Crystal record: TiTa3C3 (R3m)

The starting structure is that of Ta4C3 (R3m), with 1/4 of the Ta replaced by Ti in one ordered arrangement.

The DFT code relaxed the cell in LDA, with the DFT code's soft PAW datasets, plane waves to 420 eV, Gaussian smearing of 0.1 eV. That geometry also served for r2SCAN+SOC. A copy was also relaxed with the machine-learned potential PET-MAD-S 1.6.

Computing times, on virtual CPUs of a shared Intel Xeon (Granite Rapids) server
Method | k-points | One run
LDA | 12×12×12 | 85 s on 2 CPUs
r2SCAN+SOC | 12×12×12 | 7.1 min on 2 CPUs
PET-MAD-S 1.6 | n/a | under 1 s on 1 CPU
One run is the wall time to compute the 7-atom cell from scratch, at fixed geometry with those k-points, plus any analysis of its bands, orbitals and charges, which differs between methods.

The density of states is a broadened average over interpolated bands, and can be 20% or more from the value at the Fermi level itself. The formation energy's elemental references include diamond-cubic C.

The crystal is trigonal (R3m). Its primitive cell in extended XYZ format, in Å:
7
Lattice="1.5362 2.6608 0 -1.5362 2.6608 0 0 -1.7738 9.9287" pbc="T T T"
C 0 1.774 4.91
C 0 0 0.102
C 0 3.548 7.373
Ti 0 0 6.169
Ta 0 1.774 8.665
Ta 0 1.774 1.269
Ta 0 3.548 3.731

Property | Method and value
Formation energy (eV/atom) | LDA gives −0.700, PET-MAD-S 1.6 gives −0.795
Volume per atom (Å³) | LDA gives 11.60, PET-MAD-S 1.6 gives 12.01
Bulk modulus (GPa) | PET-MAD-S 1.6 gives 238
Density of states at E_F (states/eV per atom) | LDA gives 0.49, r2SCAN+SOC gives 0.42
Highest phonon at Γ (cm⁻¹) | LDA gives 711, PET-MAD-S 1.6 gives 692

It has no band gap in LDA.

At 0 K, LDA finds no imaginary vibration at the zone centre.